Relaxed structures: In3AsSb2

One point defect at a time was put into In3AsSb2: As vacancy; In vacancy (next to 4 Sb); Sb interstitial. The perfect cell has 30 atoms. Its lattice was held, and the atoms relaxed.

A neutral As vacancy in In3AsSb2 (I-4m2), 30-atom cell, spin-polarized, relaxed in PBEsol (VASP):
{"group": "I-4", "cell": {"a": 10.106, "c": 19.069}, "sites": [["As", "8g", 0.1015, 0.7993, 0.7481], ["In", "2a", 0, 0, 0], ["In", "4e", 0, 0, 0.3278], ["In", "8g", 0.096, 0.316, 0.1881], ["In", "8g", 0.098, 0.298, 0.8275], ["In", "8g", 0.1062, 0.2995, 0.5002], ["Sb", "4f", 0, 0.5, 0.5859], ["Sb", "8g", 0.091, 0.796, 0.0909], ["Sb", "8g", 0.0973, 0.7933, 0.4112]]}

A neutral In vacancy (next to 4 Sb) in In3AsSb2 (I-4m2), 30-atom cell, relaxed in PBEsol (VASP):
{"group": "I-4", "cell": {"a": 10.106, "c": 19.069}, "sites": [["As", "2c", 0, 0.5, 0.25], ["As", "8g", 0.1046, 0.7998, 0.748], ["In", "4e", 0, 0, 0.3281], ["In", "8g", 0.089, 0.2942, 0.1714], ["In", "8g", 0.0972, 0.2916, 0.828], ["In", "8g", 0.121, 0.3057, 0.4985], ["Sb", "4f", 0, 0.5, 0.5867], ["Sb", "8g", 0.081, 0.8455, 0.0764], ["Sb", "8g", 0.0929, 0.7901, 0.4138]]}

A neutral Sb interstitial in In3AsSb2 (I-4m2), 30-atom cell, relaxed in PBEsol (VASP):
31
Lattice="-4.5195 -9.039 0 9.039 -4.5195 0 -2.2598 6.7793 9.5343" pbc="T T T"
In 0.082 -4.571 0.078
In 0.178 -9.068 0.183
Sb 4.471 -2.461 1.528
Sb 4.562 -11.408 1.614
Sb 4.575 -6.812 1.552
Sb 0.043 -2.279 1.659
Sb 0.187 -6.811 1.842
In 6.773 -2.706 3.139
In -2.226 -6.812 3.292
In -2.245 -2.361 3.25
In 2.307 -2.065 3.283
In 2.544 -6.362 3.392
Sb 1.208 -9.3 4.021
As -2.111 -4.572 4.693
As 2.315 -4.185 4.828
As -2.428 -0.214 4.775
As 1.946 0.07 4.782
As 2.618 -7.807 5.622
In 0.073 -4.541 6.186
In -0.243 -0.063 6.208
In 4.462 -4.557 6.323
In -4.192 -4.463 6.262
In 4.084 -0.128 6.29
Sb -0.063 2.241 7.772
Sb 4.619 2.193 7.781
Sb 0.001 -2.303 7.872
Sb 4.582 -2.309 7.989
Sb -4.302 -2.248 8.032
In 2.262 2.147 9.311
In 2.239 -2.357 9.527
In -2.165 6.683 9.463
